Crystal record: Nb3WMo6 (P21/m)

The starting structure is a calculated one from the Alexandria database (agm006035908).

Method
We optimised the atoms and lattice with plane-wave r2SCAN in our DFT code, keeping the symmetry. We then ran the hybrid HSE06 (our DFT code) on the result. For comparison we relaxed it with PBEsol (our DFT code).

Computing times, on virtual CPUs of a shared AMD EPYC server
Method | k-points | One run
r2SCAN (our DFT code) | 4×7×3 | 63 s on 2 CPUs
r2SCAN (VASP) | 4×7×3 | not given
PBEsol (our DFT code) | 4×7×3 | 90 s on 1 CPU
r2SCAN+SOC (our DFT code) | 4×7×3 | 65 s on 8 CPUs
HSE06 (our DFT code) | 4×7×3 | 66 s on 8 CPUs
HSE03 (our DFT code) | 4×7×3 | 64 s on 8 CPUs
One run is the wall time to compute the 20-atom cell from scratch, at fixed geometry with those k-points, plus any analysis of its bands, orbitals and charges, which differs between methods.

HSE06 tends to make a metal's bands too wide and its moments too large, so a GGA is often nearer to measurement. The density of states is a broadened average over interpolated bands, and can be 20% or more from the value at the Fermi level itself.

Properties
Method | Formation energy (eV/atom) | Volume per atom (Å³) | Bulk modulus (GPa) | Density of states within 0.4 eV of E_F (states/eV per atom)
r2SCAN | −0.104 | 16.28 | n/a | 0.50
HSE06 | n/a | n/a | n/a | 0.42
PBEsol | −0.101 | 15.93 | 255 | 0.52

It has no band gap in r2SCAN. It has none in HSE06 or HSE03 either.

Stability
At 0 K, PBEsol finds no imaginary vibration at the zone centre.

Structure
The crystal is monoclinic (P21/m). Its primitive cell in extended XYZ format, in Å:
20
Lattice="7.8359 0 -0.0119 0 4.5094 0 -2.6137 0 9.2167" pbc="T T T"
Nb -0.648 3.382 3.687
Nb 5.87 1.127 5.518
Nb -0.637 3.382 9.196
Nb 5.86 1.127 0.009
Nb 4.555 3.382 7.369
Nb 0.667 1.127 1.836
Mo -0.615 3.382 6.436
Mo 5.837 1.127 2.768
Mo 1.995 3.382 2.781
Mo 3.227 1.127 6.424
Mo 1.936 3.382 8.276
Mo 3.286 1.127 0.929
Mo 4.554 3.382 1.859
Mo 0.668 1.127 7.346
Mo 4.537 3.382 4.589
Mo 0.685 1.127 4.616
Mo 7.159 3.382 0.926
Mo -1.936 1.127 8.279
W 1.966 3.382 5.514
W 3.256 1.127 3.69